Gd3Ir7Au2 (R-3m)

The starting structure is that of LaIr3 (R-3m), with La replaced by Gd, and the Ir on one of its sites replaced by Au.

VASP relaxed the atoms and the lattice in PBE+U, with PBE PAW potentials (Gd, Ir, Au), a 520 eV cutoff, Gaussian smearing of 0.1 eV, U = 6 eV on Gd f and 6×6×6 k-points along the computed cell's own vectors. The spins are collinear and spin–orbit coupling is left out, so no moment has an orbital part. An atom's moment is the part within a sphere round it, so the atoms' moments needn't add up to the cell's. In a test, a search of spin orders like the one below ended with antiparallel spins for three in four known antiferromagnets, and with parallel ones for seven in eight ferromagnets.

Computing times, on virtual CPUs of a shared server
Method | k-points | Work | Runs | Total CPU time
PBE+U (VASP) | 6×6×6 | 1 cell of 12 atoms, relaxed | 6 | 31 h
A total includes any relaxation, mostly from another method's geometry, and further runs for band edges, spin states, other properties or references, whose cells and meshes can differ.

The PBE+U formation energy is against the pure elements, each relaxed by the same method, and has no fitted corrections. In a test on known compounds, such values lay typically 0.05 eV per atom from measured enthalpies, and over 0.18 in one case of ten. It doesn't show whether the crystal is stable against other compounds.

The crystal is trigonal (R-3m). Its 12-atom cell in fractional coordinates:
a, b, c = 5.39, 5.39, 9.384 Å; α, β, γ = 106.69°, 90°, 120°
Gd 0.8593 0.7186 0.5779
Gd 0.1407 0.2814 0.4221
Gd 0 0 0
Ir 0.9185 0.3294 0.7403
Ir 0.4109 0.3294 0.7403
Ir 0.4109 0.8218 0.7403
Ir 0.0815 0.6706 0.2597
Ir 0.5891 0.6706 0.2597
Ir 0.5891 0.1782 0.2597
Ir 0.5 0 0.5
Au 0.666 0.332 0.9979
Au 0.334 0.668 0.0021

Spin moments in μB, in the same order of atoms:
PBE+U: 6.90 6.90 6.90 −0.10 −0.10 −0.10 −0.10 −0.10 −0.10 −0.08 −0.02 −0.02

Property | Method and value
Net spin moment of the 12-atom cell | PBE+U gives 20.89 μB
Formation energy | PBE+U gives −0.535 eV/atom
Volume | PBE+U gives 18.56 Å³ per atom

In PBE+U the state given has parallel spins, and no gap or one of under 0.1 eV. Its spins started with sizes of 7 μB on Gd. The crystal was first relaxed from a start with parallel spins, and two other patterns of signs were then tried at that geometry. The first state is the one given. The nearest other had antiparallel spins that cancel, and lay 3 meV per atom of Gd above it. So small a difference leaves the true order open. The relaxation kept the symmetry of the atoms and their starting spins. Any distortions of under 0.02 Å were then averaged out.